Crystal record: TaMnO2F4 (P4/mmm)

TaMnO2F4 was built from VOF2 (C2/c) by replacing V by Nb, then replacing Nb by Ta, then making a 1 + 1 superlattice of Ta and Mn (001) planes.

Method
r2SCAN: meta-GGA DFT (VASP), gave the structure
HSE06: hybrid DFT (VASP), at the r2SCAN geometry
PBEsol: plane-wave DFT (VASP), relaxed for itself

Computing times, on virtual CPUs of a shared Intel Xeon server
Method | k-points | One run
r2SCAN (VASP) | 10×10×5 | not given
PBEsol (VASP) | 10×10×5 | not given
SCAN+rVV10 (VASP) | 10×10×5 | not given
r2SCAN+rVV10 (VASP) | 10×10×5 | not given
HSE06 (VASP) | 10×10×6 | not given
PBEsol+DMFT (w2dynamics) | 8×8×6 | 7 min on 8 CPUs
One run is the wall time to compute the 8-atom cell from scratch, at fixed geometry with those k-points, plus any analysis of its bands, orbitals and charges, which differs between methods. HSE06 (VASP) takes its exact exchange from every second k-point along each axis. DMFT's k-points and times are for primitive cells, which can have fewer atoms, and one run covers its bands and all the iterations of its loop.

A machine-learned potential finds that this structure, once disturbed, distorts and gains at least 59 meV per atom. The formation energy's elemental references include antiferromagnetic fcc Mn. Optical values are for the mean permittivity over polarisations, from direct transitions, broadened by 0.1 eV or more, and lack excitons, local fields and phonons. They have a k-mesh of their own (16×16×8), which can leave them a few per cent off. Free electrons have Gaussian fillings of 0.2 eV here, and an assumed damping of 0.1 eV. In tests on transparent crystals, the index at 589 nm was typically 11% too high in PBEsol and 6% too high in r2SCAN. In tests on known metals, the reflectance of orange or red light was typically 5 points off, but up to 30 in coloured ones such as copper and gold. Where d or f shells are partly filled, semilocal DFT can put their empty levels several eV too low, or make an insulator a metal, and the spectrum is then far off. HSE06 tends to make a metal's bands too wide and its moments too large, so a GGA is often nearer to measurement. Bulk TaMnO2F4 (1 + 1 superlattice) was computed with parallel spins. At its relaxed geometry under PBEsol, one antiparallel start ends about 175 meV per magnetic atom higher, and no other order was tried.

Structure
The crystal is tetragonal (P4/mmm). Its primitive cell in POSCAR format:
TaMnO2F4
1.0
4.0011 0 0
0 4.0011 0
0 0 7.4123
O F Mn Ta
2 4 1 1
Direct
0.5 0 0.9983
0.5 0 0.5017
0.5 0.5 0.25
0.5 0.5 0.75
0 0 0.25
0 0 0.75
0.5 0 0.25
0.5 0 0.75

Properties
Property | Method and value
Formation energy (eV/atom) | r2SCAN gives −2.832, PBEsol gives −2.532
Spin moment per atom (μB) | r2SCAN gives 0.48, HSE06 gives 0.50, PBEsol gives 0.48
Volume per atom (Å³) | r2SCAN gives 14.83, PBEsol gives 14.69
Reflectance at 589 nm (%) | r2SCAN gives 5.9, PBEsol gives 6.2

It has no band gap in r2SCAN, and the states at the Fermi level are mainly Ta d and Mn d. It has none in HSE06 either. Dynamical mean-field theory (PBEsol+DMFT in w2dynamics; U = 6.8 eV and J = 0.76 eV on Mn d; a static U of 12 eV on F p and 8 eV on O p) describes the paramagnet at 600 K. Such results depend on U and J, and a gap is typically 0.6 eV off. The paramagnet is an insulator, whose states are 73% Mn d just below the gap and 0% just above. It has a gap of about 0.5 eV and unscreened d moments of up to 3.9 μB.

Stability
At 0 K, the machine-learned potential PET-OMat-S finds it unstable, with imaginary vibration at the zone centre (down to 34i cm⁻¹).